Relaxed structures: Ag2HgSnS2Se2

In Ag2HgSnS2Se2, one Se atom in 8 was replaced by Cl or Te. All runs used one cell of 32 atoms, in which the atoms and the lattice relaxed.

Ag2HgSnS2Se2 (C2), relaxed in r2SCAN:
{"group": "C2", "cell": {"a": 13.477, "b": 5.87, "c": 5.903, "beta": 115.63}, "sites": [["Ag", "4c", 0.2488, 0.9883, 0.2867], ["Hg", "2a", 0, 0.5166, 0], ["S", "4c", 0.1169, 0.2413, 0.3707], ["Se", "4c", 0.1308, 0.7629, 0.8618], ["Sn", "2b", 0, 0.0129, 0.5]]}

Cl substituting for Se in Ag2HgSnS2Se2 (C2), 1 in 8, relaxed in r2SCAN:
32
Lattice="-2.5897 5.9419 5.3828 -2.603 -5.98 5.4185 13.3698 0.0152 -0.0981" pbc="T T T"
Ag 2.538 -0.065 1.469
S 7.281 -1.492 1.93
S 0.58 1.425 1.973
Sn 5.405 -2.895 2.669
Sn -1.295 0.048 2.707
S 3.468 -1.515 3.307
S 10.186 1.448 3.309
Ag 1.469 2.972 3.721
Ag 8.408 -0.248 3.751
Ag 1.511 -3.033 3.875
Cl 6.082 1.7 4.438
Se 6.214 -4.4 4.599
Se -0.493 4.521 4.624
Se -0.494 -1.427 4.664
Hg 4.121 -5.867 5.334
Hg -2.598 -2.905 5.417
Hg -2.552 2.996 5.448
Hg 3.603 -0.299 5.52
Se 1.986 1.659 6.025
Se 8.708 4.541 6.013
Se 1.969 -4.453 6.106
Se 8.654 -1.413 6.076
Ag 6.741 -3.104 6.853
Ag 0.079 -0.024 6.883
Ag 6.809 3.175 7.199
S 4.735 -1.637 7.406
S -1.95 1.402 7.429
Sn 2.745 -2.908 7.977
Sn -3.872 0.054 8.108
S 0.889 -1.557 8.737
S 7.571 1.394 8.723
Ag 5.584 -0.074 9.19

Cl substituting for Se in Ag2HgSnS2Se2 (C2), 1 in 8, relaxed in PBEsol:
32
Lattice="-2.5642 5.8931 5.3465 -2.583 -5.9351 5.3839 13.145 0.0214 -0.1492" pbc="T T T"
Ag 2.502 -0.049 1.428
S 7.176 -1.472 1.898
S 0.599 1.425 1.961
Sn 5.297 -2.884 2.638
Sn -1.287 0.041 2.696
S 9.957 1.463 3.228
S 3.355 -1.48 3.255
Ag 8.241 -0.222 3.698
Ag 1.406 2.961 3.693
Ag 1.472 -2.996 3.85
Cl 5.975 1.657 4.394
Se 6.089 -4.39 4.584
Se -0.502 4.466 4.62
Se -0.483 -1.431 4.665
Hg 4.003 -5.871 5.269
Hg -2.569 -2.908 5.382
Hg -2.549 2.931 5.414
Hg 3.577 -0.298 5.462
Se 1.926 1.633 5.927
Se 8.522 4.505 5.891
Se 1.886 -4.436 6.001
Se 8.475 -1.41 5.961
Ag 6.608 -3.056 6.756
Ag 0.079 -0.008 6.815
Ag 6.701 3.178 7.123
S 4.677 -1.598 7.33
S -1.892 1.406 7.384
Sn 2.664 -2.887 7.893
Sn -3.832 0.054 8.055
S 0.781 -1.53 8.647
S 7.369 1.4 8.621
Ag 5.432 -0.055 9.094

Te substituting for Se in Ag2HgSnS2Se2 (C2), 1 in 8, relaxed in r2SCAN:
32
Lattice="-2.5706 5.8744 5.3243 -2.5743 -5.9081 5.3597 13.5075 0.0045 0.0283" pbc="T T T"
Ag 2.635 -0.093 1.516
S 7.333 -1.53 1.955
S 0.673 1.427 2.013
Sn 5.444 -2.878 2.685
Sn -1.249 0.092 2.664
S 3.523 -1.548 3.358
S 10.321 1.402 3.362
Ag 1.548 -3.054 3.805
Ag 8.438 -0.239 3.798
Ag 1.594 2.879 3.86
Se 6.291 -4.33 4.628
Se -0.442 -1.406 4.588
Se -0.465 4.47 4.581
Te 6.426 1.529 4.69
Hg 4.168 -5.776 5.342
Hg 4.151 0.087 5.33
Hg 10.912 3.034 5.337
Hg -2.513 -2.874 5.392
Se 2.034 -4.352 6.077
Se 8.833 -1.465 6.133
Se 2.024 1.517 6.094
Se 8.823 4.512 6.095
Ag 6.778 -3.028 6.924
Ag -0.012 -0.077 6.855
Ag 6.866 2.958 7.068
S 4.784 -1.527 7.307
S -1.997 1.407 7.302
Sn 2.865 -2.846 7.985
Sn 9.633 0.048 8.047
S 0.955 -1.506 8.681
S 7.73 1.366 8.797
Ag 5.694 -0.11 9.163

Te substituting for Se in Ag2HgSnS2Se2 (C2), 1 in 8, relaxed in PBEsol:
32
Lattice="-2.5582 5.8436 5.3047 -2.5624 -5.8766 5.3391 13.2617 0.0049 -0.0594" pbc="T T T"
Ag 2.606 -0.053 1.475
S 7.235 -1.505 1.926
S 0.691 1.429 2.011
Sn 5.333 -2.875 2.635
Sn -1.24 0.078 2.651
S 10.076 1.413 3.242
S 3.399 -1.527 3.288
Ag 8.249 -0.187 3.745
Ag 1.464 -2.989 3.783
Ag 1.508 2.897 3.828
Se 6.161 -4.326 4.596
Se -0.462 -1.406 4.608
Se -0.478 4.439 4.599
Te 6.279 1.51 4.653
Hg 10.68 2.964 5.228
Hg 4.063 -5.807 5.279
Hg 4.028 0.028 5.266
Hg -2.511 -2.91 5.368
Se 1.955 -4.34 5.97
Se 8.62 -1.468 5.996
Se 1.94 1.506 5.995
Se 8.611 4.466 5.961
Ag 6.621 -2.983 6.807
Ag -0.027 -0.042 6.797
Ag 6.71 2.957 6.956
S 4.688 -1.505 7.25
S -1.963 1.414 7.285
Sn 2.758 -2.844 7.905
Sn 9.41 0.04 7.93
S 0.839 -1.492 8.597
S 7.49 1.37 8.666
Ag 5.517 -0.088 9.087
